Relaxed structures: AlSb

In AlSb, every Al atom was replaced by Ga or In. Each began in the structure of AlSb, and the atoms and the lattice relaxed within its symmetry.

AlSb (P4/mmm), unstable to distortion according to a learned potential, relaxed in PBEsol (VASP):
{"group": "P4/mmm", "cell": {"a": 3.416, "c": 3.731}, "sites": [["Al", "1a", 0, 0, 0], ["Sb", "1d", 0.5, 0.5, 0.5]]}

GaSb (P4/mmm), unstable to distortion according to a learned potential, relaxed in PBEsol (VASP) (doubtful: the k-mesh, or the interpolation on it, may be too coarse):
{"group": "P4/mmm", "cell": {"a": 3.239, "c": 4.395}, "sites": [["Ga", "1a", 0, 0, 0], ["Sb", "1d", 0.5, 0.5, 0.5]]}

InSb (P4/mmm), unstable to distortion according to a learned potential, relaxed in PBEsol (VASP):
{"group": "P4/mmm", "cell": {"a": 3.274, "c": 4.947}, "sites": [["In", "1a", 0, 0, 0], ["Sb", "1d", 0.5, 0.5, 0.5]]}

GaSb (P4/mmm), held on the lattice of AlSb, relaxed in PBEsol (VASP):
{"group": "P4/mmm", "cell": {"a": 3.416, "c": 3.731}, "sites": [["Ga", "1a", 0, 0, 0], ["Sb", "1d", 0.5, 0.5, 0.5]]}
